Relaxed structures: Ge7S2Se4Te

One point defect at a time was put into Ge7S2Se4Te: S vacancy (site 1 of 2); Te-on-S antisite (site 1 of 2); Se vacancy (site 2 of 4). The perfect cell has 42 atoms. Its lattice was held, and the atoms relaxed.

Ge7S2Se4Te (Cm), relaxed in PBEsol:
{"group": "Cm", "cell": {"a": 6.777, "b": 3.913, "c": 23.063, "beta": 95.62}, "sites": [["Ge", "2a", 0.0003, 0, 0.0065], ["Ge", "2a", 0.0666, 0.5, 0.7014], ["Ge", "2a", 0.1373, 0, 0.4148], ["Ge", "2a", 0.2102, 0.5, 0.1382], ["Ge", "2a", 0.2865, 0, 0.8627], ["Ge", "2a", 0.3526, 0.5, 0.5585], ["Ge", "2a", 0.426, 0, 0.2825], ["S", "2a", 0.2886, 0.5, 0.3598], ["S", "2a", 0.3622, 0, 0.083], ["Se", "2a", 0.0006, 0.5, 0.4968], ["Se", "2a", 0.0748, 0, 0.2204], ["Se", "2a", 0.1489, 0.5, 0.9446], ["Se", "2a", 0.2145, 0, 0.64], ["Te", "2a", 0.4308, 0.5, 0.7909]]}

A neutral S vacancy (site 1 of 2) in Ge7S2Se4Te (Cm), 42-atom cell, relaxed in PBEsol:
41
Lattice="0 -6.7769 0 5.869 3.3885 0 -1.9563 1.1295 22.9526" pbc="T T T"
Ge 1.976 -3.4 0.128
Ge 3.94 -0.057 0.183
Ge 0.063 0.005 0.183
S 0.042 -4.65 1.859
S 2.092 -1.1 1.859
S 3.942 2.242 1.924
Ge 4.025 -2.272 3.155
Ge 2.024 1.039 3.155
Ge -0.076 -2.215 3.33
Se 0.02 -0.087 5.039
Se 3.998 0.026 5.039
Se 2.041 -3.438 5.129
Ge 4.06 2.174 6.469
Ge 0.127 -4.24 6.638
Ge 1.779 -1.379 6.638
S 3.81 -2.207 8.323
S 1.86 1.193 8.323
Ge 1.716 -3.25 9.184
Ge 3.67 -0.014 9.575
Ge -0.109 0.217 9.575
Se -0.031 -4.557 11.326
Se 1.974 -1.083 11.326
Se 3.883 2.276 11.413
Ge -0.145 -2.175 12.837
Ge 3.883 -2.235 12.81
Ge 1.921 1.143 12.81
Se 0.008 -0.021 14.644
Se 3.935 0.004 14.644
Se 1.983 -3.404 14.675
Ge 0.007 -4.501 16.101
Ge 1.945 -1.144 16.101
Ge 3.879 2.279 16.118
Te 0.038 -2.281 18.129
Te 3.95 -2.27 18.127
Te 1.985 1.102 18.127
Ge 1.987 -3.406 19.791
Ge 0.001 -0.019 19.826
Ge 3.929 0.009 19.826
Se 3.976 2.223 21.633
Se 0.054 -4.545 21.662
Se 2.006 -1.163 21.662

A neutral Te-on-S antisite (site 1 of 2) in Ge7S2Se4Te (Cm), 42-atom cell, relaxed in PBEsol:
42
Lattice="0 -6.7769 0 5.869 3.3885 0 -1.9563 1.1295 22.9526" pbc="T T T"
Ge 1.947 -3.383 0.124
Ge -0.011 0.006 0.122
Ge 3.902 0.006 0.122
S 0.006 -4.542 1.847
S 1.98 -1.123 1.847
S 3.906 2.263 1.844
Ge -0.012 -2.252 3.127
Ge 3.899 -2.252 3.092
Ge 1.944 1.138 3.092
Se 1.924 -3.37 4.952
Se 0.007 -0.053 4.953
Se 3.962 0.021 4.953
Ge -0.007 -4.529 6.365
Ge 1.962 -1.118 6.365
Ge 3.894 2.27 6.37
Te 0.008 -2.264 8.228
S 3.922 -2.265 8.269
S 1.966 1.125 8.269
Ge 2.125 -3.486 9.622
Ge 3.739 -0.093 9.618
Ge -0.006 0.197 9.618
Se 0.008 -4.49 11.495
Se 1.936 -1.151 11.495
Se 3.95 2.238 11.493
Ge -0.001 -2.258 12.915
Ge 3.91 -2.258 12.899
Ge 1.954 1.131 12.899
Se 1.962 -3.392 14.742
Se 0.007 -0.003 14.742
Se 3.919 -0.005 14.742
Ge -0.005 -4.517 16.145
Ge 1.953 -1.125 16.145
Ge 3.908 2.262 16.148
Te 0.003 -2.26 18.169
Te 3.915 -2.262 18.169
Te 1.96 1.129 18.169
Ge 1.95 -3.385 19.814
Ge -0.008 0.004 19.811
Ge 3.906 0.005 19.811
Se 0.005 -4.519 21.66
Se 1.959 -1.133 21.66
Se 3.919 2.255 21.657

A neutral Se vacancy (site 2 of 4) in Ge7S2Se4Te (Cm), 42-atom cell, relaxed in PBEsol:
41
Lattice="0 -6.7769 0 5.869 3.3885 0 -1.9563 1.1295 22.9526" pbc="T T T"
Ge 1.99 -3.417 0.124
Ge 0.006 -0.003 0.112
Ge 3.954 -0.015 0.124
S 0.013 -4.515 1.875
S 1.994 -1.151 1.885
S 3.917 2.246 1.875
Ge 0.037 -2.279 3.167
Ge 3.935 -2.272 3.155
Ge 1.992 1.107 3.167
Se 1.963 -3.397 5.056
Se 0.012 -0.007 5.065
Se 3.924 -0.001 5.056
Ge 0.03 -4.53 6.502
Ge 1.973 -1.139 6.487
Ge 3.938 2.239 6.502
S -0.011 -2.261 8.277
S 3.912 -2.259 8.293
S 1.952 1.14 8.277
Ge 1.972 -3.416 9.56
Ge -0.016 0.009 9.571
Ge 3.944 0 9.56
Se -0.022 -4.463 11.471
Se 1.984 -1.146 11.497
Se 3.854 2.25 11.471
Ge 3.92 -2.263 12.894
Ge 0.002 -2.212 12.945
Ge 1.917 1.104 12.945
Se 1.926 -3.337 14.783
Se 3.853 0.001 14.783
Ge 1.604 -0.926 15.862
Ge -0.018 -4.569 16.071
Ge 3.948 2.3 16.071
Te 0.035 -2.3 18.065
Te 3.884 -2.243 18.1
Te 2.009 1.12 18.065
Ge -0.028 0.016 19.675
Ge 1.983 -3.407 19.791
Ge 3.942 -0.014 19.791
Se 0.017 -4.523 21.636
Se 1.998 -1.154 21.626
Se 3.926 2.247 21.636
